Tetragonal Ti4Cd3Hg from first principles

Ti4Cd3Hg was built from TiHg (P4/mmm) by replacing 75% of the Hg by Cu in an ordered pattern, then replacing Cu by Cd.

Structure relaxed by r2SCAN in our DFT code. Relaxed separately: the hybrid HSE06 (our DFT code) and PBEsol (our DFT code).

Computing times, on virtual CPUs of a shared AMD EPYC server
Method | k-points | One run
r2SCAN (our DFT code) | 9×9×9 | 2.2 min on 1 CPU
PBEsol (our DFT code) | 9×9×9 | 85 s on 1 CPU
r2SCAN (our DFT code, second run) | 9×9×9 | 86 s on 1 CPU
HSE06 (our DFT code) | 7×7×7 | 65 s on 16 CPUs
One run is the wall time to compute the 8-atom cell from scratch, at fixed geometry with those k-points, plus any analysis of its bands, orbitals and charges, which differs between methods.

r2SCAN tends to overstate a metal's moments. HSE06 tends to make a metal's bands too wide and its moments too large, so a GGA is often nearer to measurement. Bulk Ti4Cd3Hg was computed with parallel spins. At its relaxed geometry under PBEsol, the lower of two antiparallel starts ends within 15 meV per magnetic atom, so the true order is left open. That test may not hold for r2SCAN, which finds much larger moments.

The crystal is tetragonal (I4/mmm). Its primitive cell in extended XYZ format, in Å:
8
Lattice="2.915 2.915 4.378 -2.915 2.915 -4.378 -2.915 -2.915 4.378" pbc="T T T"
Ti 0 0 0
Ti -2.915 0 0
Ti 0 0 4.378
Ti 0 2.915 0
Cd 1.457 1.457 2.189
Cd -1.457 1.457 2.189
Cd -1.457 -1.457 2.189
Hg -1.457 1.457 -2.189

Formation energy (eV/atom): r2SCAN gives −0.083, HSE06 gives −0.087, PBEsol gives −0.048
Spin moment per atom (μB): r2SCAN gives 0.61, HSE06 gives 0.70, PBEsol gives 0.35
Volume per atom (Å³): r2SCAN gives 18.60, HSE06 gives 18.70, PBEsol gives 17.91
Bulk modulus (GPa): PBEsol gives 103

It has no band gap in r2SCAN, and the states at the Fermi level are mainly Ti d. It has none in HSE06 either. LDA in the program VASP disagrees on the spin moment per atom, giving 0.00 μB. BEEF-vdW in the program VASP disagrees on the formation energy, giving 0.090 eV/atom.

At 0 K, r2SCAN finds no imaginary vibration at the zone centre.